Relaxed structures: Mo2Se3Te

The amount of Bi in Mo2Se3Te was varied, by putting it in place of one Mo atom (site 2 of 3) in cells of 24 and 12 atoms. In each cell the atoms and the lattice relaxed.

Mo2Se3Te (Imm2), relaxed in r2SCAN+rVV10 (VASP):
{"group": "Imm2", "cell": {"a": 3.364, "b": 27.056, "c": 5.817}, "sites": [["Mo", "2a", 0, 0, 0.6667], ["Mo", "2b", 0, 0.5, 0.6656], ["Mo", "4d", 0, 0.2501, 0.3341], ["Se", "4d", 0, 0.0606, 0.3334], ["Se", "4d", 0, 0.1901, 0.6665], ["Se", "4d", 0, 0.4392, 0.332], ["Te", "4d", 0, 0.3197, 0.6679]]}

Mo2Se3Te (Imm2), relaxed in rev-vdW-DF2 (VASP):
{"group": "Imm2", "cell": {"a": 3.358, "b": 26.843, "c": 5.804}, "sites": [["Mo", "2a", 0, 0, 0.6656], ["Mo", "2b", 0, 0.5, 0.6669], ["Mo", "4d", 0, 0.2498, 0.3339], ["Se", "4d", 0, 0.062, 0.3319], ["Se", "4d", 0, 0.3112, 0.6663], ["Se", "4d", 0, 0.4383, 0.3336], ["Te", "4d", 0, 0.1792, 0.668]]}

Bi substituting for Mo (site 2 of 3) in Mo2Se3Te (Imm2), 12.5% Bi, spin-polarized, relaxed in r2SCAN+rVV10 (VASP):
24
Lattice="-3.4779 0 -6.0183 -3.4768 0 6.0176 -1.739 13.2686 -3.0091" pbc="T T T"
Se -5.218 11.708 -7.011
Se -5.215 5.056 -5.032
Te -5.216 8.479 -5.027
Se -3.479 1.56 -4.001
Mo -3.477 6.634 -4.025
Se -6.806 11.572 -3.906
Se -3.627 11.568 -3.907
Te -6.952 4.786 -2.013
Te -3.477 4.79 -2.018
Se -6.954 8.212 -2.023
Se -3.476 8.213 -2.023
Mo -3.476 0 -1.915
Se -5.217 11.56 -1.175
Mo -5.214 6.637 -1.014
Mo -1.738 6.634 -1.016
Se -5.067 1.696 -0.897
Se -1.888 1.7 -0.898
Mo -5.158 0 0.985
Mo -1.806 0 0.977
Se -5.215 5.057 0.986
Te -5.214 8.482 0.996
Se -3.478 1.709 1.834
Mo -3.475 6.631 1.995
Bi -3.481 0 4.012

Bi substituting for Mo (site 2 of 3) in Mo2Se3Te (Imm2), 12.5% Bi, spin-polarized, relaxed in rev-vdW-DF2 (VASP):
24
Lattice="-3.4746 0 -6.0101 -3.4726 0 6.009 -1.7373 13.1076 -3.0051" pbc="T T T"
Se -5.218 11.529 -6.996
Se -5.208 4.957 -5.027
Te -5.211 8.41 -5.021
Se -3.481 1.579 -3.991
Mo -3.473 6.554 -4.021
Se -6.792 11.392 -3.892
Se -3.627 11.392 -3.897
Te -6.944 4.691 -2.011
Te -3.474 4.697 -2.016
Se -6.947 8.148 -2.022
Se -3.471 8.151 -2.021
Mo -3.471 0 -1.914
Se -5.214 11.38 -1.187
Mo -5.209 6.559 -1.014
Mo -1.736 6.554 -1.016
Se -5.055 1.715 -0.887
Se -1.89 1.716 -0.892
Mo -5.164 0 0.988
Mo -1.794 0 0.98
Se -5.21 4.959 0.983
Te -5.207 8.416 0.994
Se -3.477 1.728 1.818
Mo -3.471 6.549 1.991
Bi -3.467 0 3.998

Bi substituting for Mo (site 2 of 3) in Mo2Se3Te (Imm2), 25% Bi, spin-polarized, relaxed in r2SCAN+rVV10 (VASP):
12
Lattice="-3.4864 0 0 0 0 -6.3083 1.7432 -13.1731 -3.1542" pbc="T T T"
Se -1.743 -11.517 -7.497
Mo -1.743 -6.583 -7.432
Te -1.743 -8.406 -5.347
Se -1.743 -5.042 -5.345
Mo -1.743 0 -5.224
Mo 0 -6.59 -4.277
Se 0 -1.656 -4.343
Se 0 -11.387 -3.86
Se 0 -8.131 -2.191
Te 0 -4.767 -2.193
Bi 0 0 -2.051
Se -1.743 -1.786 -0.706

Bi substituting for Mo (site 2 of 3) in Mo2Se3Te (Imm2), 25% Bi, spin-polarized, relaxed in rev-vdW-DF2 (VASP):
12
Lattice="-3.4594 0 0 0 0 -6.3208 1.7297 -13.0536 -3.1604" pbc="T T T"
Se -1.73 -11.382 -7.503
Mo -1.73 -6.525 -7.458
Te -1.73 -8.36 -5.377
Se -1.73 -4.962 -5.373
Mo -1.73 0 -5.209
Mo 0 -6.528 -4.298
Se 0 -1.671 -4.342
Se 0 -11.238 -3.841
Se 0 -8.091 -2.212
Te 0 -4.694 -2.216
Bi 0 0 -2.057
Se -1.73 -1.815 -0.681
